Relaxed structures: CoPt2

Biaxial strain was applied to CoPt2 in the (001) plane. Positive strain is tensile. The atoms and the rest of the lattice relaxed, so that the only stress is the imposed one.

CoPt2 (I4/mmm), spin-polarized, relaxed in PBEsol (VASP):
{"group": "I4/mmm", "cell": {"a": 2.692, "c": 11.289}, "sites": [["Co", "2a", 0, 0, 0], ["Pt", "4e", 0, 0, 0.3429]]}

CoPt2 (I4/mmm), -1% biaxial strain in the (001) plane, spin-polarized, relaxed in PBEsol (VASP):
{"group": "I4/mmm", "cell": {"a": 2.665, "c": 11.41}, "sites": [["Co", "2a", 0, 0, 0], ["Pt", "4e", 0, 0, 0.3428]]}

CoPt2 (I4/mmm), +1% biaxial strain in the (001) plane, spin-polarized, relaxed in PBEsol (VASP):
{"group": "I4/mmm", "cell": {"a": 2.718, "c": 11.165}, "sites": [["Co", "2a", 0, 0, 0], ["Pt", "4e", 0, 0, 0.3431]]}

CoPt2 (I4/mmm), +2% biaxial strain in the (001) plane, spin-polarized, relaxed in PBEsol (VASP):
{"group": "I4/mmm", "cell": {"a": 2.745, "c": 11.036}, "sites": [["Co", "2a", 0, 0, 0], ["Pt", "4e", 0, 0, 0.3433]]}

CoPt2 (I4/mmm), +2% biaxial strain in the (001) plane, other dimensions held, spin-polarized, relaxed in PBEsol (VASP):
{"group": "I4/mmm", "cell": {"a": 2.745, "c": 11.289}, "sites": [["Co", "2a", 0, 0, 0], ["Pt", "4e", 0, 0, 0.3431]]}
